Orthorhombic Na2NiS2 from first principles

Na2NiS2 was built from Na2CoS2 (Ibam) by replacing Co by Ni.

How was it computed?
Our DFT code relaxed the cell in PBEsol, with our DFT code's soft PAW datasets, plane waves to 420 eV, Gaussian smearing of 0.1 eV. That geometry also served for rMS-RPBEl (VASP). A copy was also relaxed with the machine-learned potential PET-OMat-S.

Computing times, on virtual CPUs of a shared AMD EPYC server
Method | k-points | One run
PBEsol (our DFT code) | 7×7×7 | 1.7 min on 1 CPU
rMS-RPBEl (VASP) | 7×7×7 | not given
r2SCAN (our DFT code) | 7×7×7 | 90 s on 1 CPU
HISS (our DFT code) | 7×7×7 | 55 s on 16 CPUs
HSE06 (VASP) | 4×4×4 | not given
PET-OMat-S | n/a | under 1 s on 1 CPU
PBEsol+DMFT (w2dynamics) | 6×6×6 | not given
One run is the wall time to compute the 10-atom cell from scratch, at fixed geometry with those k-points, plus any analysis of its bands, orbitals and charges, which differs between methods. DMFT's k-points and times are for primitive cells, which can have fewer atoms, and one run covers its bands and all the iterations of its loop.

The formation energy's elemental references include the S8 molecule. rMS-RPBEl is a regularised meta-GGA “made simple”, meant for molecules on metals. Bulk Na2NiS2 was computed with parallel spins. At its relaxed geometry under PBEsol, the lower of two antiparallel starts ends about 25 meV per magnetic atom lower, so the moment, gap and stability given are not the ground state's.

Where are the atoms?
data_Na2NiS2
_symmetry_space_group_name_H-M 'Ibam'
_symmetry_Int_Tables_number 72
_cell_length_a 6.106
_cell_length_b 11.267
_cell_length_c 5.543
_cell_angle_alpha 90
_cell_angle_beta 90
_cell_angle_gamma 90
loop_
_atom_site_label
_atom_site_fract_x
_atom_site_fract_y
_atom_site_fract_z
Na1 0.3349 0.1429 0
S1 0.2985 0.3903 0
Ni1 0 0 0.25

What does the calculation predict?
Property | Method and value
Formation energy (eV/atom) | PBEsol gives −0.747, PET-OMat-S gives −0.745
Spin moment per atom (μB) | PBEsol gives 0.25, rMS-RPBEl gives 0.38
Volume per atom (Å³) | PBEsol gives 19.07, PET-OMat-S gives 19.86
Bulk modulus (GPa) | PBEsol gives 40, PET-OMat-S gives 36

It has no band gap in PBEsol, and the states at the Fermi level are mainly Ni d and S p. Local-orbital LDA in the program CP2K has no result, as it didn't converge within the allowed steps. The hybrid HSE06 in our DFT code has no result, as its electronic state failed the program's own checks. Dynamical mean-field theory (PBEsol+DMFT in w2dynamics; U = 8.5 eV and J = 0.93 eV on Ni d; a static U of 3 eV on S p) describes the paramagnet at 600 K. Such results depend on U and J, and some true Mott insulators stay metals. The paramagnet is a Fermi liquid. It has a mass enhancement of 1.6 and no large unscreened d moment.

What is known of its stability?
At 0 K, PBEsol finds no imaginary vibration at the zone centre, though r2SCAN in our DFT code finds it unstable in this magnetic order.